Relaxed structures: SrZnOsO4

Hydrostatic pressure was applied to SrZnOsO4. The atoms and the lattice relaxed at each pressure.

SrZnOsO4 (I4mm), at 1.5 GPa, relaxed in PBEsol:
{"group": "I4mm", "cell": {"a": 3.77, "c": 12.483}, "sites": [["O", "2a", 0, 0, 0.1716], ["O", "2a", 0, 0, 0.8421], ["O", "4b", 0, 0.5, 0.0033], ["Os", "2a", 0, 0, 0.9997], ["Sr", "2a", 0, 0, 0.654], ["Zn", "2a", 0, 0, 0.326]]}

SrZnOsO4 (I4mm), at 3 GPa, relaxed in PBEsol:
{"group": "I4mm", "cell": {"a": 3.762, "c": 12.416}, "sites": [["O", "2a", 0, 0, 0.1721], ["O", "2a", 0, 0, 0.8417], ["O", "4b", 0, 0.5, 0.0028], ["Os", "2a", 0, 0, 0.9998], ["Sr", "2a", 0, 0, 0.6538], ["Zn", "2a", 0, 0, 0.3269]]}

SrZnOsO4 (I4mm), at 6 GPa, relaxed in PBEsol:
{"group": "I4mm", "cell": {"a": 3.748, "c": 12.29}, "sites": [["O", "2a", 0, 0, 0.173], ["O", "2a", 0, 0, 0.8409], ["O", "4b", 0, 0.5, 0.002], ["Os", "2a", 0, 0, 0.9999], ["Sr", "2a", 0, 0, 0.6534], ["Zn", "2a", 0, 0, 0.3288]]}
